Crystal record: Sr3VPO8 (R3m)

Sr3VPO8 was modelled from Sr3V2O8 (R-3m) by replacing 50% of the V by P in an ordered pattern.

r2SCAN: meta-GGA DFT (VASP), gave the structure
HSE06: hybrid DFT (VASP), at the r2SCAN geometry
PBEsol: plane-wave DFT (Quantum ESPRESSO), relaxed for itself

Computing times, on virtual CPUs of a shared Intel Xeon server
Method | k-points | One run
r2SCAN (VASP) | 5×5×5 | not given
r2SCAN (GPAW) | 5×5×5 | 22 min on 8 CPUs
PBEsol (Quantum ESPRESSO) | 5×5×5 | not given
LAK (VASP) | 5×5×5 | not given
HSE06 (VASP) | 3×3×3 | not given
One run is the wall time to compute the 13-atom cell from scratch, at fixed geometry with those k-points, plus any analysis of its bands, orbitals and charges, which differs between methods.

The formation energy's elemental references include orthorhombic P.

Method | Band gap (eV) | Formation energy (eV/atom) | Volume per atom (Å³)
r2SCAN | 4.19 | −3.173 | 13.49
HSE06 | 5.42 | n/a | n/a
PBEsol | 3.81 | −2.971 | 13.24

In r2SCAN the gap is indirect; the valence edge is mainly O p; the conduction edge is mainly V d.

At 0 K, the machine-learned potential PET-OMAD-S finds it unstable, with imaginary vibration at the zone centre (down to 53i cm⁻¹). Its r2SCAN energy of mixing from Sr3V2O8 and Sr3P2O8 in the R-3m structure is +10 meV/atom.

{"space_group": "R3m (No. 160, hexagonal axes)", "abc_angstrom": [5.507, 5.507, 20.03], "angles": [90, 90, 120], "sites": [["O", "9b", 0.1802, 0.3605, 0.0991], ["O", "9b", 0.502, 0.004, 0.2312], ["O", "3a", 0, 0, 0.6776], ["O", "3a", 0, 0, 0.3294], ["P", "3a", 0, 0, 0.4062], ["V", "3a", 0, 0, 0.5934], ["Sr", "3a", 0, 0, 0.2049], ["Sr", "3a", 0, 0, 0.7961], ["Sr", "3a", 0, 0, 0.0015]]}

V has 4 O at 1.69 to 1.71 Å; P has 4 O at 1.54 to 1.55 Å.